K2AgOI (P4/mmm)

K2AgOI was modelled from K2NaOI (P4/mmm) by replacing Na by Ag.

The geometry is from HSE06 (VASP, 520 eV cutoff) under symmetry constraints. Values from r2SCAN (VASP) follow a separate relaxation.

Computing times, on virtual CPUs of a shared AMD EPYC server
Method | k-points | One run
HSE06 (VASP) | 4×4×5 | 5.7 min on 16 CPUs
r2SCAN (VASP) | 5×5×6 | 81 s on 1 CPU
rSCAN (VASP) | 5×5×6 | 2.2 min on 1 CPU
TASK (VASP) | 5×5×6 | 1.8 min on 1 CPU
HSE12s (VASP) | 3×3×3 | 3.7 min on 1 CPU
One run is the wall time to compute the 5-atom cell from scratch, at fixed geometry with those k-points, plus any analysis of its bands, orbitals and charges, which differs between methods. Semilocal runs correct the energies, forces and stresses of HSE06 (VASP) for a coarse k-mesh, and a single run's time leaves them out.

Spin-orbit coupling is left out of the properties listed below, though the crystal holds I. The formation energy's elemental references include the I2 molecule. For the thermal conductivity, force constants were fitted to randomly displaced supercells, with k-meshes of their own, for the phonons' Boltzmann equation with three-phonon, four-phonon and isotope scattering. The crystal is perfect, ordered and at its 0 K volume, and conduction and scattering by electrons are left out. With r2SCAN or PBEsol, half of about 90 measured crystals came within a fifth and nine in ten within a factor of 2, not counting the softest and most anharmonic, for which no value is given. Heat that tunnels between modes is added, by Wigner's formula. Where no program gave Born charges under r2SCAN, PBEsol's were used, which in eleven tests changed a value by up to 4%. Where vibrations are sensitive to thermal motion, as here, PBEsol has typically come out a sixth too low.

{"space_group": "P4/mmm (No. 123)", "abc_angstrom": [5.699, 5.699, 4.167], "angles": [90, 90, 90], "sites": [["O", "1b", 0, 0, 0.5], ["Ag", "1a", 0, 0, 0], ["K", "2e", 0, 0.5, 0.5], ["I", "1c", 0.5, 0.5, 0]]}

At 0 K, PBEsol in the program VASP finds no imaginary vibration at the zone centre, though the machine-learned potential SevenNet-l3i5 finds it unstable, with imaginary vibration in a supercell of 80 atoms (down to 49i cm⁻¹).

Band gap (eV): HSE06 gives 2.31, r2SCAN gives 1.31
Formation energy (eV/atom): HSE06 gives −1.081, r2SCAN gives −1.211
Volume per atom (Å³): HSE06 gives 27.07, r2SCAN gives 26.48
Mean lattice thermal conductivity at 300 K (W/(m K)): r2SCAN gives 2.12

In HSE06 the gap is indirect. Local-orbital BLYP in the program SIESTA disagrees on the volume per atom, giving 29.59 Å³.